Relaxed structures: LiHNb2O6

In LiHNb2O6 at 1.5 GPa, every Nb atom was replaced by V or Ta. Each began in the structure of LiHNb2O6, and the atoms and the lattice relaxed at 1.5 GPa within its symmetry.

LiHV2O6 (R3), at 1.5 GPa, relaxed in PBEsol (Quantum ESPRESSO):
{"group": "R3", "cell": {"a": 4.655, "c": 13.518}, "sites": [["H", "3a", 0, 0, 0.2319], ["Li", "3a", 0, 0, 0.795], ["O", "9b", 0.0043, 0.6798, 0.231], ["O", "9b", 0.0346, 0.3361, 0.0688], ["V", "3a", 0, 0, 0.0099], ["V", "3a", 0, 0, 0.5073]]}

LiHTa2O6 (R3), at 1.5 GPa, relaxed in PBEsol (Quantum ESPRESSO):
{"group": "R3", "cell": {"a": 4.839, "c": 14.055}, "sites": [["H", "3a", 0, 0, 0.7636], ["Li", "3a", 0, 0, 0.2102], ["O", "9b", 0.0059, 0.3605, 0.2608], ["O", "9b", 0.011, 0.6554, 0.4313], ["Ta", "3a", 0, 0, 0.0028], ["Ta", "3a", 0, 0, 0.5033]]}
